Relaxed structures: Sc2InGaN4

In Sc2InGaN4, every Ga atom was replaced by B or Al. Each began in the structure of Sc2InGaN4, and the atoms and the lattice relaxed within its symmetry.

Sc2InGaN4 (R3m), relaxed in vdW-DF3-opt2 (Quantum ESPRESSO):
{"group": "R3m", "cell": {"a": 3.181, "c": 30.809}, "sites": [["Ga", "3a", 0, 0, 0.252], ["In", "3a", 0, 0, 0.501], ["N", "3a", 0, 0, 0.1227], ["N", "3a", 0, 0, 0.3734], ["N", "3a", 0, 0, 0.6238], ["N", "3a", 0, 0, 0.8806], ["Sc", "3a", 0, 0, 0.7487], ["Sc", "3a", 0, 0, 0.9977]]}

Sc2InGaN4 (R3m), relaxed in rev-vdW-DF2 (CP2K):
{"group": "R3m", "cell": {"a": 3.195, "c": 30.946}, "sites": [["Ga", "3a", 0, 0, 0.748], ["In", "3a", 0, 0, 0.4991], ["N", "3a", 0, 0, 0.1193], ["N", "3a", 0, 0, 0.3758], ["N", "3a", 0, 0, 0.6265], ["N", "3a", 0, 0, 0.8776], ["Sc", "3a", 0, 0, 0.0021], ["Sc", "3a", 0, 0, 0.2514]]}

Sc2InBN4 (R3m), unstable to distortion according to a learned potential, relaxed in PBEsol (our DFT code):
{"group": "R3m", "cell": {"a": 3.065, "c": 29.673}, "sites": [["B", "3a", 0, 0, 0.7471], ["In", "3a", 0, 0, 0.495], ["N", "3a", 0, 0, 0.1118], ["N", "3a", 0, 0, 0.3826], ["N", "3a", 0, 0, 0.6291], ["N", "3a", 0, 0, 0.8755], ["Sc", "3a", 0, 0, 0.007], ["Sc", "3a", 0, 0, 0.2519]]}

Sc2InBN4 (R3m), unstable to distortion according to a learned potential, relaxed in rev-vdW-DF2 (CP2K):
{"group": "R3m", "cell": {"a": 3.093, "c": 29.967}, "sites": [["B", "3a", 0, 0, 0.2531], ["In", "3a", 0, 0, 0.5048], ["N", "3a", 0, 0, 0.1238], ["N", "3a", 0, 0, 0.3708], ["N", "3a", 0, 0, 0.618], ["N", "3a", 0, 0, 0.8886], ["Sc", "3a", 0, 0, 0.7477], ["Sc", "3a", 0, 0, 0.9932]]}

Sc2InAlN4 (R3m), relaxed in vdW-DF3-opt2 (Quantum ESPRESSO):
{"group": "R3m", "cell": {"a": 3.146, "c": 30.729}, "sites": [["Al", "3a", 0, 0, 0.7485], ["In", "3a", 0, 0, 0.4982], ["N", "3a", 0, 0, 0.1175], ["N", "3a", 0, 0, 0.3781], ["N", "3a", 0, 0, 0.6268], ["N", "3a", 0, 0, 0.8769], ["Sc", "3a", 0, 0, 0.0028], ["Sc", "3a", 0, 0, 0.2513]]}

Sc2InAlN4 (R3m), relaxed in rev-vdW-DF2 (CP2K):
{"group": "R3m", "cell": {"a": 3.155, "c": 30.841}, "sites": [["Al", "3a", 0, 0, 0.2518], ["In", "3a", 0, 0, 0.5018], ["N", "3a", 0, 0, 0.1228], ["N", "3a", 0, 0, 0.373], ["N", "3a", 0, 0, 0.622], ["N", "3a", 0, 0, 0.883], ["Sc", "3a", 0, 0, 0.7485], ["Sc", "3a", 0, 0, 0.9972]]}
